Relaxed structures: Na6ZnSn2

In Na6ZnSn2, every Zn atom was replaced by Cd or Hg. Each began in the structure of Na6ZnSn2, and the atoms and the lattice relaxed within its symmetry.

Na6CdSn2 (C2/m), relaxed in PBEsol (GPAW):
{"group": "C2/m", "cell": {"a": 10.221, "b": 5.44, "c": 9.275, "beta": 96.73}, "sites": [["Cd", "2a", 0, 0, 0], ["Na", "4i", 0.0203, 0.5, 0.7144], ["Na", "4i", 0.1706, 0, 0.599], ["Na", "4i", 0.1959, 0.5, 0.0595], ["Sn", "4i", 0.158, 0, 0.2583]]}

Na6HgSn2 (C2/m), relaxed in PBEsol (GPAW):
{"group": "C2/m", "cell": {"a": 10.157, "b": 5.428, "c": 9.31, "beta": 97.07}, "sites": [["Hg", "2a", 0, 0, 0], ["Na", "4i", 0.019, 0.5, 0.7139], ["Na", "4i", 0.1691, 0, 0.5996], ["Na", "4i", 0.1959, 0.5, 0.0584], ["Sn", "4i", 0.1588, 0, 0.2599]]}
